Relaxed structures: CaPt3B

One point defect at a time was put into CaPt3B: Pt vacancy; B interstitial. The perfect cell has 30 atoms. Its lattice was held, and the atoms relaxed.

CaPt3B (P-31m), relaxed in r2SCAN:
{"group": "P-31m", "cell": {"a": 5.561, "c": 5.75}, "sites": [["B", "2c", "1/3", "2/3", 0], ["Ca", "1a", 0, 0, 0], ["Ca", "1b", 0, 0, 0.5], ["Pt", "6k", 0, 0.4998, 0.7447]]}

CaPt3B (P-31m), relaxed in PBEsol:
{"group": "P-31m", "cell": {"a": 5.533, "c": 5.701}, "sites": [["B", "2c", "1/3", "2/3", 0], ["Ca", "1a", 0, 0, 0], ["Ca", "1b", 0, 0, 0.5], ["Pt", "6k", 0, 0.4998, 0.7433]]}

A neutral Pt vacancy in CaPt3B (P-31m), 30-atom cell, relaxed in r2SCAN:
29
Lattice="-2.7804 -4.8159 5.7503 5.5609 0 5.7503 -2.7804 4.8159 5.7503" pbc="T T T"
Ca 0.076 0 2.866
Pt -1.392 -2.413 4.281
Pt -1.392 2.413 4.281
Pt 2.775 0 4.352
Ca -0.021 0 5.739
B 2.779 -1.612 5.769
B 2.779 1.612 5.769
Pt -1.367 -2.44 7.182
Pt 1.367 -2.442 7.179
Pt -2.828 0 7.228
Pt -1.367 2.44 7.182
Pt 1.367 2.442 7.179
Pt 2.828 0 7.274
Ca 0 0 8.622
Pt -1.383 -2.411 10.009
Pt 1.385 -2.416 10.023
Pt 2.786 0 10.046
Pt -1.383 2.411 10.009
Pt 1.385 2.416 10.023
Pt -2.784 0 10.093
B -2.774 -1.588 11.491
B 2.778 -1.61 11.5
Ca -5.516 0 11.497
Ca -0.027 0 11.494
B -2.774 1.588 11.491
B 2.778 1.61 11.5
Pt 1.392 -2.407 12.98
Pt 1.392 2.407 12.98
Ca -0.079 0 14.37

A neutral Pt vacancy in CaPt3B (P-31m), 30-atom cell, relaxed in PBEsol:
29
Lattice="-2.7664 -4.7916 5.7015 5.5328 0 5.7015 -2.7664 4.7916 5.7015" pbc="T T T"
Ca 0.064 0 2.843
Pt -1.383 -2.402 4.242
Pt -1.383 2.402 4.242
Pt 2.76 0 4.285
B -2.767 -1.603 5.704
B 2.763 -1.601 5.714
Ca -0.016 0 5.692
B -2.767 1.603 5.704
B 2.763 1.601 5.714
Pt -1.359 -2.429 7.135
Pt 1.36 -2.428 7.13
Pt -1.359 2.429 7.135
Pt 1.36 2.428 7.13
Pt -2.811 0 7.175
Pt 2.81 0 7.21
Ca 0 0 8.548
Pt -1.378 -2.396 9.922
Pt 1.379 -2.403 9.93
Pt -1.378 2.396 9.922
Pt 1.379 2.403 9.93
Pt -2.77 0 9.992
Pt 2.773 0 9.955
B -2.761 -1.569 11.402
Ca -5.495 0 11.397
Ca -0.024 0 11.395
B -2.761 1.569 11.402
Pt 1.384 -2.396 12.877
Pt 1.384 2.396 12.877
Ca -0.068 0 14.247

A neutral B interstitial in CaPt3B (P-31m), 30-atom cell, relaxed in r2SCAN:
{"group": "R32", "cell": {"a": 9.632, "c": 17.251}, "sites": [["B", "3a", 0, 0, 0], ["B", "3b", 0, 0, 0.5], ["B", "6c", 0, 0, 0.1721], ["B", "9e", 0, 0.3242, 0.5], ["Ca", "9d", 0, 0.6645, 0], ["Ca", "9e", 0, 0.6681, 0.5], ["Pt", "18f", 0.0002, 0.1689, 0.2515], ["Pt", "18f", 0.0015, 0.1681, 0.083], ["Pt", "18f", 0.0016, 0.166, 0.5865]]}

A neutral B interstitial in CaPt3B (P-31m), 30-atom cell, relaxed in PBEsol:
{"group": "R32", "cell": {"a": 9.583, "c": 17.104}, "sites": [["B", "3a", 0, 0, 0], ["B", "3b", 0, 0, 0.5], ["B", "6c", 0, 0, 0.1713], ["B", "9e", 0, 0.3239, 0.5], ["Ca", "9d", 0, 0.6649, 0], ["Ca", "9e", 0, 0.6685, 0.5], ["Pt", "18f", 0.0005, 0.1687, 0.2517], ["Pt", "18f", 0.001, 0.1656, 0.587], ["Pt", "18f", 0.0014, 0.1687, 0.0827]]}
